Relaxed structures: GaAs

In GaAs, one Ga atom in 18 was replaced by Cu or Au. All runs used one cell of 36 atoms, in which the atoms and the lattice relaxed.

Cu substituting for Ga in GaAs (P63mc), 1 in 18, relaxed in r2SCAN:
{"group": "R3m", "cell": {"a": 11.922, "c": 19.781}, "sites": [["As", "3a", 0, 0, 0.0092], ["As", "3a", 0, 0, 0.3468], ["As", "3a", 0, 0, 0.68], ["As", "9b", 0.2139, 0.107, 0.8468], ["As", "9b", 0.2219, 0.4437, 0.8472], ["As", "9b", 0.2222, 0.4443, 0.1798], ["As", "18c", 0.0013, 0.3339, 0.68], ["Cu", "3a", 0, 0, 0.8903], ["Ga", "3a", 0, 0, 0.2228], ["Ga", "3a", 0, 0, 0.5557], ["Ga", "9b", 0.2179, 0.109, 0.0562], ["Ga", "9b", 0.2219, 0.4438, 0.0552], ["Ga", "9b", 0.2219, 0.4438, 0.39], ["Ga", "18c", 0.0033, 0.3356, 0.5556]]}

Cu substituting for Ga in GaAs (P63mc), 1 in 18, relaxed in PBEsol:
{"group": "R3m", "cell": {"a": 11.899, "c": 19.739}, "sites": [["As", "3a", 0, 0, 0.0084], ["As", "3a", 0, 0, 0.3469], ["As", "3a", 0, 0, 0.68], ["As", "9b", 0.2124, 0.1062, 0.847], ["As", "9b", 0.2218, 0.4436, 0.8473], ["As", "9b", 0.2221, 0.4443, 0.1797], ["As", "18c", 0.0015, 0.3339, 0.68], ["Cu", "3a", 0, 0, 0.8902], ["Ga", "3a", 0, 0, 0.2228], ["Ga", "3a", 0, 0, 0.5556], ["Ga", "9b", 0.2175, 0.1088, 0.0563], ["Ga", "9b", 0.2218, 0.4437, 0.0551], ["Ga", "9b", 0.2219, 0.4438, 0.3901], ["Ga", "18c", 0.0037, 0.3356, 0.5555]]}

Au substituting for Ga in GaAs (P63mc), 1 in 18, relaxed in r2SCAN:
{"group": "R3m", "cell": {"a": 11.966, "c": 19.869}, "sites": [["As", "3a", 0, 0, 0.0165], ["As", "3a", 0, 0, 0.3468], ["As", "3a", 0, 0, 0.6802], ["As", "9b", 0.2212, 0.4425, 0.5108], ["As", "9b", 0.2215, 0.443, 0.848], ["As", "9b", 0.2222, 0.4444, 0.1798], ["As", "18c", 0.0018, 0.3347, 0.6797], ["Au", "3a", 0, 0, 0.8916], ["Ga", "3a", 0, 0, 0.2226], ["Ga", "3a", 0, 0, 0.5558], ["Ga", "9b", 0.2207, 0.1103, 0.0576], ["Ga", "9b", 0.2212, 0.4423, 0.3879], ["Ga", "9b", 0.222, 0.4441, 0.0552], ["Ga", "18c", 0.0021, 0.3345, 0.5557]]}

Au substituting for Ga in GaAs (P63mc), 1 in 18, relaxed in PBEsol:
{"group": "R3m", "cell": {"a": 11.943, "c": 19.825}, "sites": [["As", "3a", 0, 0, 0.0158], ["As", "3a", 0, 0, 0.3467], ["As", "3a", 0, 0, 0.6803], ["As", "9b", 0.2215, 0.4429, 0.8481], ["As", "9b", 0.2218, 0.4436, 0.5108], ["As", "9b", 0.2222, 0.4444, 0.1798], ["As", "18c", 0.002, 0.3348, 0.6797], ["Au", "3a", 0, 0, 0.8913], ["Ga", "3a", 0, 0, 0.2225], ["Ga", "3a", 0, 0, 0.5559], ["Ga", "9b", 0.2204, 0.1102, 0.0577], ["Ga", "9b", 0.2211, 0.4422, 0.3878], ["Ga", "9b", 0.2221, 0.4441, 0.0552], ["Ga", "18c", 0.0024, 0.3346, 0.5557]]}
